Trigonal Ge2Pb7C from first principles

This crystal was built from Ge2Si7C (R3m; itself made from Si by substitution) by replacing Si by Pb.

Method
Our DFT code relaxed the cell in r2SCAN, with our DFT code's soft PAW datasets, plane waves to 500 eV, Gaussian smearing of 0.1 eV. A copy was also relaxed with the hybrid HSE06 (our DFT code), PBEsol (our DFT code) and the hybrid HSEsol (our DFT code).

Computing times, on virtual CPUs of a shared AMD EPYC server
Method | k-points | One run
r2SCAN (our DFT code) | 8×8×8 | 2.4 min on 2 CPUs
PBEsol (our DFT code) | 8×8×8 | 2.8 min on 1 CPU
r2SCAN+rVV10 (VASP) | 8×8×8 | not given
HSE06 (our DFT code) | 8×8×8 | 1.7 min on 16 CPUs
HSEsol (our DFT code) | 8×8×8 | 3.9 min on 16 CPUs
One run is the wall time to compute the 10-atom cell from scratch, at fixed geometry with those k-points, plus any analysis of its bands, orbitals and charges, which differs between methods.

A machine-learned potential finds that this structure, once disturbed, distorts and gains at least 108 meV per atom. The formation energy's elemental references include diamond-cubic C. HSE06 tends to make a metal's bands too wide and its moments too large, so a GGA is often nearer to measurement. HSEsol tends to make a metal's bands too wide and its moments too large, so a GGA is often nearer to measurement. HSEsol is HSE06's screened hybrid on PBEsol in place of PBE. The density of states is a broadened average over interpolated bands, and can be 20% or more from the value at the Fermi level itself.

Structure
The crystal is trigonal (R3m). Its primitive cell in extended XYZ format, in Å:
10
Lattice="2.2296 3.8618 0 -2.2296 3.8618 0 0 -2.5746 19.1258" pbc="T T T"
C 0 2.575 18.417
Pb 0 5.149 1.586
Pb 0 2.575 6.698
Pb 0 0 5.263
Pb 0 5.149 10.371
Pb 0 0 14.824
Pb 0 5.149 13.377
Pb 0 0 17.897
Ge 0 0 2.566
Ge 0 2.575 9.413

Properties
Property | r2SCAN | HSE06 | PBEsol | HSEsol
Formation energy (eV/atom) | 0.569 | 0.659 | 0.663 | n/a
Volume per atom (Å³) | 32.94 | 32.68 | 32.35 | 31.50
Density of states at E_F (states/eV per atom) | 0.24 | 0.21 | 0.27 | 0.19
Highest phonon at Γ (cm⁻¹) | 432 | n/a | 426 | n/a

It has no band gap in r2SCAN. It has none in HSE06 or HSEsol either. The machine-learned potential PET-OMat-S has no result, as its cell changes shape by over a third as it relaxes.

Stability
At 0 K, r2SCAN finds no imaginary vibration at the zone centre. In r2SCAN it is unstable against its elements.